Crystal record: Y3TiRu4 (P4/mmm)

This crystal was modelled from Y3NbRu4 (P4/mmm) by replacing Nb by Ti.

How was it computed?
The geometry is from r2SCAN (our DFT code, 500 eV cutoff) under symmetry constraints. Values from PBEsol (our DFT code) and the machine-learned potential PET-OMat-S follow a separate relaxation.

Computing times, on virtual CPUs of a shared AMD EPYC server
Method | k-points | One run
r2SCAN (our DFT code) | 11×11×3 | 39 s on 1 CPU
PBEsol (our DFT code) | 11×11×3 | 26 s on 1 CPU
TM (VASP) | 11×11×3 | not given
LAK (VASP) | 11×11×3 | not given
PET-OMat-S | n/a | under 1 s on 1 CPU
PBEsol+DMFT (w2dynamics) | 10×10×4 | not given
One run is the wall time to compute the 8-atom cell from scratch, at fixed geometry with those k-points, plus any analysis of its bands, orbitals and charges, which differs between methods. DMFT's k-points and times are for primitive cells, which can have fewer atoms, and one run covers its bands and all the iterations of its loop.

The resistivity is only the part that phonons cause in a perfect, ordered crystal, by the Boltzmann equation with harmonic phonons and no thermal expansion. In tests, half of 74 compounds measured 1.1 to 2 times r2SCAN's value, or 1.2 to 2.1 times PBEsol's, in part from their defects. A quarter measured more, carbides often several times as much, and a few about a third less than was computed. The mean over directions is the inverse of the mean conductivity, and is near a polycrystal's value.

Where are the atoms?
The crystal is tetragonal (P4/mmm). Its primitive cell in extended XYZ format, in Å:
8
Lattice="3.2843 0 0 0 3.2843 0 0 0 13.436" pbc="T T T"
Y 0 0 0
Y 0 0 3.463
Y 0 0 9.973
Ti 0 0 6.718
Ru 1.642 1.642 1.749
Ru 1.642 1.642 11.687
Ru 1.642 1.642 5.29
Ru 1.642 1.642 8.146

What does the calculation predict?
Formation energy (eV/atom): r2SCAN gives −0.388, PBEsol gives −0.310, PET-OMat-S gives −0.342
Volume per atom (Å³): r2SCAN gives 18.12, PBEsol gives 17.61, PET-OMat-S gives 18.35
Resistivity from phonons at 300 K (mean over directions), in μΩ cm: r2SCAN gives 8.53, PBEsol gives 9.79
Bulk modulus (GPa): PBEsol gives 143, PET-OMat-S gives 125

It has no band gap in r2SCAN, and the states at the Fermi level are mainly Ru d and Y d. Dynamical mean-field theory (PBEsol+DMFT in w2dynamics; U = 4.7 eV and J = 0.62 eV on Ru d; U = 3.7 eV and J = 0.57 eV on Ti d) describes the paramagnet at 600 K. Such results depend on U and J. The paramagnet is a Fermi liquid. It has a mass enhancement of 1.1 and no large unscreened d moment.

What is known of its stability?
At 0 K, r2SCAN finds no imaginary vibration in a supercell of 256 atoms.